Relaxed structures: CsLi2SeCl

In CsLi2SeCl, every Cs atom was replaced by Na, K or Rb. Each began in the structure of CsLi2SeCl, and the atoms and the lattice relaxed within its symmetry.

CsLi2SeCl (I4mm), relaxed in PBEsol (Quantum ESPRESSO):
{"group": "I4mm", "cell": {"a": 4.27, "c": 13.619}, "sites": [["Cl", "2a", 0, 0, 0.6661], ["Cs", "2a", 0, 0, 0.0027], ["Li", "4b", 0, 0.5, 0.2642], ["Se", "2a", 0, 0, 0.3555]]}

CsLi2SeCl (I4mm), relaxed in r2SCAN (VASP):
{"group": "I4mm", "cell": {"a": 4.314, "c": 13.812}, "sites": [["Cl", "2a", 0, 0, 0.667], ["Cs", "2a", 0, 0, 0.0046], ["Li", "4b", 0, 0.5, 0.2644], ["Se", "2a", 0, 0, 0.3526]]}

CsLi2SeCl (I4mm), relaxed in LDA (GPAW):
{"group": "I4mm", "cell": {"a": 4.202, "c": 13.244}, "sites": [["Cl", "2a", 0, 0, 0.6633], ["Cs", "2a", 0, 0, 0.0063], ["Li", "4b", 0, 0.5, 0.2633], ["Se", "2a", 0, 0, 0.3566]]}

CsLi2SeCl (I4mm), relaxed in SCAN+rVV10 (VASP):
{"group": "I4mm", "cell": {"a": 4.283, "c": 13.676}, "sites": [["Cl", "2a", 0, 0, 0.6647], ["Cs", "2a", 0, 0, 0.0057], ["Li", "4b", 0, 0.5, 0.2647], ["Se", "2a", 0, 0, 0.3531]]}

CsLi2SeCl (I4mm), relaxed in LAK (VASP):
{"group": "I4mm", "cell": {"a": 4.33, "c": 13.848}, "sites": [["Cl", "2a", 0, 0, 0.6646], ["Cs", "2a", 0, 0, 0.007], ["Li", "4b", 0, 0.5, 0.2649], ["Se", "2a", 0, 0, 0.3516]]}

CsLi2SeCl (I4mm), relaxed in vdW-DF2 (SIESTA):
{"group": "I4mm", "cell": {"a": 4.404, "c": 13.918}, "sites": [["Cl", "2a", 0, 0, 0.6625], ["Cs", "2a", 0, 0, 0.0077], ["Li", "4b", 0, 0.5, 0.2648], ["Se", "2a", 0, 0, 0.3532]]}

NaLi2SeCl (I4mm), unstable to distortion according to a learned potential, relaxed in PBEsol (Quantum ESPRESSO) (doubtful: two programs disagree under PBEsol):
{"group": "I4mm", "cell": {"a": 4.044, "c": 13.569}, "sites": [["Cl", "2a", 0, 0, 0.676], ["Li", "4b", 0, 0.5, 0.2698], ["Na", "2a", 0, 0, 0.958], ["Se", "2a", 0, 0, 0.3793]]}

NaLi2SeCl (I4mm), unstable to distortion according to a learned potential, relaxed in r2SCAN (VASP) (doubtful: two programs disagree under PBEsol):
{"group": "I4mm", "cell": {"a": 4.057, "c": 13.665}, "sites": [["Cl", "2a", 0, 0, 0.6768], ["Li", "4b", 0, 0.5, 0.2702], ["Na", "2a", 0, 0, 0.9571], ["Se", "2a", 0, 0, 0.3786]]}

NaLi2SeCl (I4mm), unstable to distortion according to a learned potential, relaxed in LDA (GPAW):
{"group": "I4mm", "cell": {"a": 3.967, "c": 13.016}, "sites": [["Cl", "2a", 0, 0, 0.6697], ["Li", "4b", 0, 0.5, 0.2686], ["Na", "2a", 0, 0, 0.964], ["Se", "2a", 0, 0, 0.3819]]}

NaLi2SeCl (I4mm), unstable to distortion according to a learned potential, relaxed in SCAN+rVV10 (VASP):
{"group": "I4mm", "cell": {"a": 4.02, "c": 13.34}, "sites": [["Cl", "2a", 0, 0, 0.673], ["Li", "4b", 0, 0.5, 0.2689], ["Na", "2a", 0, 0, 0.9622], ["Se", "2a", 0, 0, 0.38]]}

NaLi2SeCl (I4mm), unstable to distortion according to a learned potential, relaxed in LAK (VASP):
{"group": "I4mm", "cell": {"a": 4.059, "c": 13.337}, "sites": [["Cl", "2a", 0, 0, 0.6713], ["Li", "4b", 0, 0.5, 0.2684], ["Na", "2a", 0, 0, 0.9656], ["Se", "2a", 0, 0, 0.3793]]}

NaLi2SeCl (I4mm), unstable to distortion according to a learned potential, relaxed in vdW-DF2 (SIESTA):
{"group": "I4mm", "cell": {"a": 4.14, "c": 13.49}, "sites": [["Cl", "2a", 0, 0, 0.6695], ["Li", "4b", 0, 0.5, 0.2682], ["Na", "2a", 0, 0, 0.9665], ["Se", "2a", 0, 0, 0.3805]]}

KLi2SeCl (I4mm), unstable to distortion according to a learned potential, relaxed in PBEsol (Quantum ESPRESSO):
{"group": "I4mm", "cell": {"a": 4.141, "c": 13.199}, "sites": [["Cl", "2a", 0, 0, 0.663], ["K", "2a", 0, 0, 0.9915], ["Li", "4b", 0, 0.5, 0.2658], ["Se", "2a", 0, 0, 0.3669]]}

KLi2SeCl (I4mm), unstable to distortion according to a learned potential, relaxed in r2SCAN (VASP):
{"group": "I4mm", "cell": {"a": 4.169, "c": 13.277}, "sites": [["Cl", "2a", 0, 0, 0.6625], ["K", "2a", 0, 0, 0.9938], ["Li", "4b", 0, 0.5, 0.2659], ["Se", "2a", 0, 0, 0.3648]]}

KLi2SeCl (I4mm), unstable to distortion according to a learned potential, relaxed in LDA (GPAW):
{"group": "I4mm", "cell": {"a": 4.057, "c": 12.791}, "sites": [["Cl", "2a", 0, 0, 0.6582], ["K", "2a", 0, 0, 0.9962], ["Li", "4b", 0, 0.5, 0.2648], ["Se", "2a", 0, 0, 0.3689]]}

KLi2SeCl (I4mm), unstable to distortion according to a learned potential, relaxed in SCAN+rVV10 (VASP):
{"group": "I4mm", "cell": {"a": 4.13, "c": 13.115}, "sites": [["Cl", "2a", 0, 0, 0.6599], ["K", "2a", 0, 0, 0.9967], ["Li", "4b", 0, 0.5, 0.2654], ["Se", "2a", 0, 0, 0.3655]]}

KLi2SeCl (I4mm), unstable to distortion according to a learned potential, relaxed in LAK (VASP):
{"group": "I4mm", "cell": {"a": 4.163, "c": 13.328}, "sites": [["Cl", "2a", 0, 0, 0.6606], ["K", "2a", 0, 0, 0.9949], ["Li", "4b", 0, 0.5, 0.2661], ["Se", "2a", 0, 0, 0.3652]]}

KLi2SeCl (I4mm), unstable to distortion according to a learned potential, relaxed in vdW-DF2 (SIESTA):
{"group": "I4mm", "cell": {"a": 4.252, "c": 13.411}, "sites": [["Cl", "2a", 0, 0, 0.6584], ["K", "2a", 0, 0, 0.9974], ["Li", "4b", 0, 0.5, 0.2657], ["Se", "2a", 0, 0, 0.3656]]}

RbLi2SeCl (I4mm), relaxed in PBEsol (Quantum ESPRESSO):
{"group": "I4mm", "cell": {"a": 4.204, "c": 13.353}, "sites": [["Cl", "2a", 0, 0, 0.6633], ["Li", "4b", 0, 0.5, 0.265], ["Rb", "2a", 0, 0, 0.9983], ["Se", "2a", 0, 0, 0.3613]]}

RbLi2SeCl (I4mm), relaxed in r2SCAN (VASP):
{"group": "I4mm", "cell": {"a": 4.237, "c": 13.437}, "sites": [["Cl", "2a", 0, 0, 0.6628], ["Li", "4b", 0, 0.5, 0.2654], ["Rb", "2a", 0, 0, 0.0004], ["Se", "2a", 0, 0, 0.359]]}

RbLi2SeCl (I4mm), relaxed in LDA (GPAW):
{"group": "I4mm", "cell": {"a": 4.125, "c": 12.933}, "sites": [["Cl", "2a", 0, 0, 0.6591], ["Li", "4b", 0, 0.5, 0.264], ["Rb", "2a", 0, 0, 0.0027], ["Se", "2a", 0, 0, 0.363]]}

RbLi2SeCl (I4mm), relaxed in LAK (VASP):
{"group": "I4mm", "cell": {"a": 4.236, "c": 13.342}, "sites": [["Cl", "2a", 0, 0, 0.661], ["Li", "4b", 0, 0.5, 0.2636], ["Rb", "2a", 0, 0, 0.0052], ["Se", "2a", 0, 0, 0.3594]]}

RbLi2SeCl (I4mm), relaxed in vdW-DF2 (SIESTA):
{"group": "I4mm", "cell": {"a": 4.322, "c": 13.579}, "sites": [["Cl", "2a", 0, 0, 0.659], ["Li", "4b", 0, 0.5, 0.2651], ["Rb", "2a", 0, 0, 0.0041], ["Se", "2a", 0, 0, 0.3595]]}

RbLi2SeCl (I4mm), held on the lattice of CsLi2SeCl, relaxed in HSE06 (VASP):
{"group": "I4mm", "cell": {"a": 4.322, "c": 13.967}, "sites": [["Cl", "2a", 0, 0, 0.6709], ["Li", "4b", 0, 0.5, 0.267], ["Rb", "2a", 0, 0, 0.9907], ["Se", "2a", 0, 0, 0.3574]]}

RbLi2SeCl (I4mm), held on the lattice of CsLi2SeCl, relaxed in PBEsol (Quantum ESPRESSO):
{"group": "I4mm", "cell": {"a": 4.27, "c": 13.62}, "sites": [["Cl", "2a", 0, 0, 0.6676], ["Li", "4b", 0, 0.5, 0.2659], ["Rb", "2a", 0, 0, 0.9935], ["Se", "2a", 0, 0, 0.36]]}

RbLi2SeCl (I4mm), held on the lattice of CsLi2SeCl, relaxed in r2SCAN (VASP):
{"group": "I4mm", "cell": {"a": 4.313, "c": 13.813}, "sites": [["Cl", "2a", 0, 0, 0.6675], ["Li", "4b", 0, 0.5, 0.2662], ["Rb", "2a", 0, 0, 0.9955], ["Se", "2a", 0, 0, 0.3576]]}

RbLi2SeCl (I4mm), held on the lattice of CsLi2SeCl, relaxed in LDA (GPAW):
{"group": "I4mm", "cell": {"a": 4.199, "c": 13.261}, "sites": [["Cl", "2a", 0, 0, 0.6632], ["Li", "4b", 0, 0.5, 0.265], ["Rb", "2a", 0, 0, 0.9982], ["Se", "2a", 0, 0, 0.3614]]}

RbLi2SeCl (I4mm), held on the lattice of CsLi2SeCl, relaxed in SCAN+rVV10 (VASP):
{"group": "I4mm", "cell": {"a": 4.28, "c": 13.677}, "sites": [["Cl", "2a", 0, 0, 0.6647], ["Li", "4b", 0, 0.5, 0.2655], ["Rb", "2a", 0, 0, 0.9989], ["Se", "2a", 0, 0, 0.3582]]}

RbLi2SeCl (I4mm), held on the lattice of CsLi2SeCl, relaxed in LAK (VASP):
{"group": "I4mm", "cell": {"a": 4.33, "c": 13.847}, "sites": [["Cl", "2a", 0, 0, 0.6658], ["Li", "4b", 0, 0.5, 0.2657], ["Rb", "2a", 0, 0, 0.9986], ["Se", "2a", 0, 0, 0.357]]}

RbLi2SeCl (I4mm), held on the lattice of CsLi2SeCl, relaxed in vdW-DF2 (SIESTA):
{"group": "I4mm", "cell": {"a": 4.404, "c": 13.92}, "sites": [["Cl", "2a", 0, 0, 0.6619], ["Li", "4b", 0, 0.5, 0.266], ["Rb", "2a", 0, 0, 0.001], ["Se", "2a", 0, 0, 0.358]]}
